Relaxed structures: CaMg2N2

In CaMg2N2, every Ca atom was replaced by Sr, Cd or Pb. Each began in the structure of CaMg2N2, and the atoms and the lattice relaxed within its symmetry.

CaMg2N2 (P-3m1), relaxed in PBE+D3 (CP2K):
{"group": "P-3m1", "cell": {"a": 3.56, "c": 6.087}, "sites": [["Ca", "1b", 0, 0, 0.5], ["Mg", "2d", "1/3", "2/3", 0.8563], ["N", "2d", "1/3", "2/3", 0.2373]]}

SrMg2N2 (P-3m1), relaxed in PBE+D3 (CP2K):
{"group": "P-3m1", "cell": {"a": 3.644, "c": 6.383}, "sites": [["Mg", "2d", "1/3", "2/3", 0.8667], ["N", "2d", "1/3", "2/3", 0.2231], ["Sr", "1b", 0, 0, 0.5]]}

CdMg2N2 (P-3m1), unstable to distortion according to a learned potential, relaxed in PBEsol (Quantum ESPRESSO):
{"group": "P-3m1", "cell": {"a": 3.522, "c": 5.867}, "sites": [["Cd", "1b", 0, 0, 0.5], ["Mg", "2d", "1/3", "2/3", 0.8451], ["N", "2d", "1/3", "2/3", 0.2317]]}

CdMg2N2 (P-3m1), unstable to distortion according to a learned potential, relaxed in PBE+D3 (CP2K):
{"group": "P-3m1", "cell": {"a": 3.573, "c": 5.9}, "sites": [["Cd", "1b", 0, 0, 0.5], ["Mg", "2d", "1/3", "2/3", 0.8439], ["N", "2d", "1/3", "2/3", 0.2309]]}

PbMg2N2 (P-3m1), unstable to distortion according to a learned potential, relaxed in PBEsol (Quantum ESPRESSO):
{"group": "P-3m1", "cell": {"a": 3.59, "c": 6.458}, "sites": [["Mg", "2d", "1/3", "2/3", 0.8604], ["N", "2d", "1/3", "2/3", 0.2052], ["Pb", "1b", 0, 0, 0.5]]}

PbMg2N2 (P-3m1), held on the lattice of CaMg2N2, relaxed in PBEsol (Quantum ESPRESSO):
{"group": "P-3m1", "cell": {"a": 3.525, "c": 6.038}, "sites": [["Mg", "2d", "1/3", "2/3", 0.859], ["N", "2d", "1/3", "2/3", 0.209], ["Pb", "1b", 0, 0, 0.5]]}

PbMg2N2 (P-3m1), held on the lattice of CaMg2N2, relaxed in r2SCAN (VASP):
{"group": "P-3m1", "cell": {"a": 3.531, "c": 6.059}, "sites": [["Mg", "2d", "1/3", "2/3", 0.8605], ["N", "2d", "1/3", "2/3", 0.2071], ["Pb", "1b", 0, 0, 0.5]]}

PbMg2N2 (P-3m1), held on the lattice of CaMg2N2, relaxed in PBE+D3 (CP2K):
{"group": "P-3m1", "cell": {"a": 3.56, "c": 6.087}, "sites": [["Mg", "2d", "1/3", "2/3", 0.8589], ["N", "2d", "1/3", "2/3", 0.2089], ["Pb", "1b", 0, 0, 0.5]]}
